Orthorhombic Zr2Ni2GeSi from first principles

Zr2Ni2GeSi was built from Ti2Ni2GeSi (Pmn21; itself made from TiNiSi by substitution) by replacing Ti by Zr.

How was it computed?
We optimised the atoms and lattice with plane-wave LDA in VASP, keeping the symmetry. For comparison we relaxed it with the machine-learned potential MACE-MPA-0.

Computing times, on virtual CPUs of a shared server
Method | k-points | One run
LDA (VASP) | 8×5×4 | 4.2 min on 2 CPUs
MACE-MPA-0 | n/a | under 1 s on 1 CPU
One run is the wall time to compute the 12-atom cell from scratch, at fixed geometry with those k-points, plus any analysis of its bands, orbitals and charges, which differs between methods.

The density of states is a broadened average over interpolated bands, and can be 20% or more from the value at the Fermi level itself. The properties listed below are for a state with no moment on Ni. A review of the runs doubts the density of states, as the average over energy may be far from the value at the Fermi level itself, and can even change the other way.

What does the calculation predict?
Property | LDA | MACE-MPA-0
Formation energy (eV/atom) | −0.936 | −0.852
Volume per atom (Å³) | 14.61 | 15.53
Bulk modulus (GPa) | n/a | 154
Density of states within 0.4 eV of E_F (states/eV per atom) | 0.48 | n/a

It has no band gap in LDA, and the states at the Fermi level are mainly Ni d and Zr d.

What is known of its stability?
At 0 K, MACE-MPA-0 finds no imaginary vibration in a supercell of 48 atoms.

Where are the atoms?
Orthorhombic, Pmn21 (No. 31), with a = 3.789 Å, b = 6.429 Å, c = 7.199 Å
Si 2a (0, 0.522, 0.612)
Zr 2a (0, 0.764, 0.189), 2a (0, 0.269, 0.312)
Ni 2a (0, 0.883, 0.562), 2a (0, 0.398, 0.938)
Ge 2a (0, 0.020, 0.886)